Cubic Mg3V2Ga from first principles

The starting structure is that of Mg3Ni2Ga (Fd-3m), with Ni replaced by V.

VASP relaxed the atoms and the lattice in PBE, with PBE PAW potentials (Mg, V_pv, Ga_d), a 520 eV cutoff, Gaussian smearing of 0.1 eV and 4×4×4 k-points along the computed cell's own vectors. The spins are collinear and spin–orbit coupling is left out, so no moment has an orbital part. An atom's moment is the part within a sphere round it, so the atoms' moments needn't add up to the cell's.

Computing times, on virtual CPUs of a shared server
Method | k-points | Work | Runs | Total CPU time
PBE (VASP) | 4×4×4 | 1 cell of 24 atoms, relaxed | 4 | 1.8 h
A total includes any relaxation, mostly from another method's geometry, and further runs for band edges, spin states, other properties or references, whose cells and meshes can differ.

The PBE formation energy is against the pure elements, each relaxed by the same method, and has no fitted corrections. In a test on known compounds, such values lay typically 0.05 eV per atom from measured enthalpies, and over 0.18 in one case of ten.

Property | Method and value
Net spin moment of the 24-atom cell | PBE gives 0.00 μB
Formation energy | PBE gives 0.048 eV/atom
Volume | PBE gives 18.97 Å³ per atom

In PBE the state given has no atom with a moment of 0.1 μB or more, and no gap or one of under 0.1 eV. Its spins started with sizes of 2.5 μB on V. The crystal was first relaxed from a start with parallel spins, and two other patterns of signs were then tried at that geometry. Both ended with much the same moments as the first. An order that wasn't tried may lie lower. The relaxation kept the symmetry of the atoms and their starting spins. Any distortions of under 0.02 Å were then averaged out.

As the formation energy is positive, the crystal is unstable against its elements in this method.

The crystal is cubic (Fd-3m). Its 24-atom cell in fractional coordinates:
a, b, c = 8.635, 8.635, 8.635 Å; α, β, γ = 60°, 60°, 60°
Mg 0.4405 0.0595 0.0595
Mg 0.8095 0.1905 0.8095
Mg 0.0595 0.4405 0.4405
Mg 0.1905 0.8095 0.1905
Mg 0.0595 0.4405 0.0595
Mg 0.8095 0.8095 0.1905
Mg 0.4405 0.0595 0.4405
Mg 0.1905 0.1905 0.8095
Mg 0.8095 0.1905 0.1905
Mg 0.0595 0.0595 0.4405
Mg 0.1905 0.8095 0.8095
Mg 0.4405 0.4405 0.0595
V 0.822 0.822 0.822
V 0.7161 0.428 0.428
V 0.822 0.822 0.5339
V 0.428 0.7161 0.428
V 0.5339 0.822 0.822
V 0.428 0.428 0.428
V 0.822 0.5339 0.822
V 0.428 0.428 0.7161
Ga 0.625 0.625 0.625
Ga 0.125 0.625 0.625
Ga 0.625 0.625 0.125
Ga 0.625 0.125 0.625

Spin moments in μB, in the same order of atoms:
PBE: 0.00 0.00 0.00 0.00 0.00 0.00 0.00 0.00 0.00 0.00 0.00 0.00 0.00 0.00 0.00 0.00 0.00 0.00 0.00 0.00 0.00 0.00 0.00 0.00